Monoclinic KYC4 from first principles

This crystal was derived from CsScC4 (C2; itself made from SrC2 by substitution) by replacing Cs by K, then replacing Sc by Y.

How was it computed?
PBEsol: plane-wave DFT (GPAW), gave the structure
PET-OMat-S: machine-learned potential, relaxed for itself
rSCAN: meta-GGA DFT (VASP), at the PBEsol geometry

Computing times, on virtual CPUs of a shared server
Method | k-points | One run
PBEsol (GPAW) | 7×7×4 | 71 s on 2 CPUs
rSCAN (VASP) | 7×7×4 | not given
PET-OMat-S | n/a | under 1 s on 1 CPU
One run is the wall time to compute the 6-atom cell from scratch, at fixed geometry with those k-points, plus any analysis of its bands, orbitals and charges, which differs between methods.

A machine-learned potential finds that this structure, once disturbed, distorts and gains at least 12 meV per atom. The formation energy's elemental references include diamond-cubic C.

Where are the atoms?
The crystal is monoclinic (C2). Its primitive cell in POSCAR format:
KYC4
1.0
3.2099 -2.3608 -0.0141
3.2099 2.3608 -0.0141
-2.1953 0 6.9844
C Y K
4 1 1
Direct
0.3294 0.0816 0.1697
0.9184 0.6706 0.8303
0.1247 0.3729 0.7763
0.6271 0.8753 0.2237
0.7054 0.2946 0
0.295 0.705 0.5

What is known of its stability?
At 0 K, PET-OMat-S finds almost no stiffness against one strain. In PBEsol it is unstable against its elements.

What does the calculation predict?
Band gap (eV): PBEsol gives 2.21, rSCAN gives 2.61
Formation energy (eV/atom): PBEsol gives 0.262, PET-OMat-S gives 0.113
Volume per atom (Å³): PBEsol gives 17.62, PET-OMat-S gives 18.70
Harmonic-mean electron mass (m_e): PBEsol gives 0.811

In PBEsol the gap is direct; the valence edge is mainly C p; the conduction edge is mainly Y d and C p.